Relaxed structures: Ta4SeS

In Ta4SeS, one S atom in 4 was replaced by P, Br or Te. All runs used one cell of 24 atoms, in which the atoms and the lattice relaxed.

Ta4SeS (P4mm), relaxed in PBEsol (VASP):
{"group": "P4mm", "cell": {"a": 3.33, "c": 9.413}, "sites": [["S", "1b", 0.5, 0.5, 0.3635], ["Se", "1a", 0, 0, 0.618], ["Ta", "1a", 0, 0, 0.2642], ["Ta", "1a", 0, 0, 0.9226], ["Ta", "1b", 0.5, 0.5, 0.0837], ["Ta", "1b", 0.5, 0.5, 0.748]]}

P substituting for S in Ta4SeS (P4mm), 1 in 4, relaxed in PBEsol (VASP):
{"group": "I4mm", "cell": {"a": 6.656, "c": 18.668}, "sites": [["P", "2a", 0, 0, 0.5632], ["S", "2a", 0, 0, 0.0666], ["S", "4b", 0, 0.5, 0.0667], ["Se", "8c", 0.2496, 0.2496, 0.9433], ["Ta", "2a", 0, 0, 0.2078], ["Ta", "2a", 0, 0, 0.3794], ["Ta", "2a", 0, 0, 0.7075], ["Ta", "2a", 0, 0, 0.8772], ["Ta", "4b", 0, 0.5, 0.2078], ["Ta", "4b", 0, 0.5, 0.3782], ["Ta", "8c", 0.2483, 0.2483, 0.6156], ["Ta", "8c", 0.2497, 0.2497, 0.2894]]}

Br substituting for S in Ta4SeS (P4mm), 1 in 4, relaxed in PBEsol (VASP):
24
Lattice="0 6.6088 0 -6.6454 0 -0.2421 3.7455 3.3044 11.0027" pbc="T T T"
Ta -3.339 3.308 0.668
Ta -3.339 6.614 0.668
Ta -0.016 3.307 0.798
Ta -0.016 6.616 0.798
Ta -5.05 4.961 2.24
Ta -5.052 1.657 2.255
Ta -1.729 1.657 2.363
Ta -1.729 4.961 2.355
Se -3.432 3.315 3.547
Se -3.432 6.608 3.547
Se -0.122 3.309 3.677
Se -0.122 6.614 3.677
Br 1.583 8.266 6.361
S -1.076 4.961 7.418
S -1.252 8.266 7.499
S 2.255 4.961 7.583
Ta -2.82 3.327 8.431
Ta 0.591 3.256 8.403
Ta -2.82 6.596 8.431
Ta 0.591 6.667 8.403
Ta -1.196 4.961 10.064
Ta -1.189 8.266 10.107
Ta 2.1 4.961 10.214
Ta 2.128 8.266 10.183

Te substituting for S in Ta4SeS (P4mm), 1 in 4, relaxed in PBEsol (VASP):
{"group": "I4mm", "cell": {"a": 6.683, "c": 20.047}, "sites": [["S", "2a", 0, 0, 0.0775], ["S", "4b", 0, 0.5, 0.0821], ["Se", "8c", 0.2481, 0.2481, 0.9294], ["Ta", "2a", 0, 0, 0.2126], ["Ta", "2a", 0, 0, 0.3702], ["Ta", "2a", 0, 0, 0.7095], ["Ta", "2a", 0, 0, 0.8667], ["Ta", "4b", 0, 0.5, 0.2127], ["Ta", "4b", 0, 0.5, 0.3683], ["Ta", "8c", 0.2454, 0.2454, 0.1294], ["Ta", "8c", 0.2496, 0.2496, 0.7871], ["Te", "2a", 0, 0, 0.5537]]}
